Crystal record: Zr4FeCu3 (Pmmm)

This crystal was derived from Hf4FeCu3 (Pmmm) by replacing Hf by Zr.

Structure relaxed by PBEsol in the program VASP. Also run on that structure: r2SCAN (VASP). Relaxed separately: the machine-learned potential MACE-MPA-0.

Computing times, on virtual CPUs of a shared Intel Xeon server
Method | k-points | One run
PBEsol (VASP) | 11×8×4 | not given
r2SCAN (VASP) | 11×8×4 | not given
MACE-MPA-0 | n/a | under 1 s on 1 CPU
PBEsol+DMFT (w2dynamics) | 12×8×4 | 5.7 min on 16 CPUs
One run is the wall time to compute the 8-atom cell from scratch, at fixed geometry with those k-points, plus any analysis of its bands, orbitals and charges, which differs between methods. DMFT's k-points and times are for primitive cells, which can have fewer atoms, and one run covers its bands and all the iterations of its loop.

The density of states is a broadened average over interpolated bands, and can be 20% or more from the value at the Fermi level itself. The spins were started parallel, and another order may lie lower.

The crystal is orthorhombic (Pmmm). Its primitive cell in POSCAR format:
Zr4FeCu3
1.0
-3.1585 0 0
0 -4.5788 0
0 0 9.0929
Fe Cu Zr
1 3 4
Direct
0.5 0.5 0
0.5 0.5 0.5
0.5 0 0.2544
0.5 0 0.7456
0 0 0
0 0 0.5
0 0.5 0.2365
0 0.5 0.7635

At 0 K, MACE-MPA-0 finds it unstable, with imaginary vibration at the zone centre (down to 40i cm⁻¹).

Formation energy (eV/atom): PBEsol gives −0.149, MACE-MPA-0 gives −0.137
Spin moment per atom (μB): PBEsol gives 0.01, r2SCAN gives 0.13
Volume per atom (Å³): PBEsol gives 16.44, MACE-MPA-0 gives 17.12
Bulk modulus (GPa): MACE-MPA-0 gives 116
Density of states at E_F (states/eV per atom): PBEsol gives 1.00, r2SCAN gives 0.75

It has no band gap in PBEsol. Dynamical mean-field theory (PBEsol+DMFT in w2dynamics; U = 6.6 eV and J = 0.82 eV on Fe d) describes the paramagnet at 600 K. Such results depend on U and J. The paramagnet is a Fermi liquid. It has a mass enhancement of 1.1 and no large unscreened d moment.